Relaxed structures: WMo2

In WMo2, every W atom was replaced by Ti, Nb or Ta. Each began in the structure of WMo2, and the atoms and the lattice relaxed within its symmetry.

WMo2 (I4/mmm), relaxed in PBE (VASP):
{"group": "I4/mmm", "cell": {"a": 3.169, "c": 9.517}, "sites": [["Mo", "4e", 0, 0, 0.3334], ["W", "2a", 0, 0, 0]]}

TaMo2 (I4/mmm), held on the lattice of WMo2, relaxed in PBE (VASP):
{"group": "I4/mmm", "cell": {"a": 3.169, "c": 9.517}, "sites": [["Mo", "4e", 0, 0, 0.3297], ["Ta", "2a", 0, 0, 0]]}
